Relaxed structures: WMoTe2S2

Biaxial strain was applied to a sheet of WMoTe2S2 in its plane. Positive strain is tensile. Only the atoms relaxed in the strained cells.

A sheet of WMoTe2S2, +1.2% biaxial strain in its plane, relaxed in PBE (VASP):
6
Lattice="6.3692 0 0 0 3.2554 0 0 0 16.9221" pbc="T T F"
S 0.911 0 6.741
Te 4.188 1.628 6.856
W 0.294 1.628 8.364
Mo 2.502 0 8.567
Te 4.98 0 10.063
S 1.859 1.628 10.184

A sheet of WMoTe2S2, +2.4% biaxial strain in its plane, relaxed in PBE (VASP):
6
Lattice="6.4448 0 0 0 3.294 0 0 0 16.9221" pbc="T T F"
S 0.913 0 6.753
Te 4.234 1.647 6.882
W 0.302 1.647 8.366
Mo 2.527 0 8.564
Te 5.047 0 10.038
S 1.886 1.647 10.171

A sheet of WMoTe2S2, +4.8% biaxial strain in its plane, relaxed in PBE (VASP):
6
Lattice="6.5958 0 0 0 3.3712 0 0 0 16.9221" pbc="T T F"
S 0.914 0 6.778
Te 4.324 1.686 6.936
W 0.317 1.686 8.369
Mo 2.577 0 8.559
Te 5.184 0 9.986
S 1.943 1.686 10.144
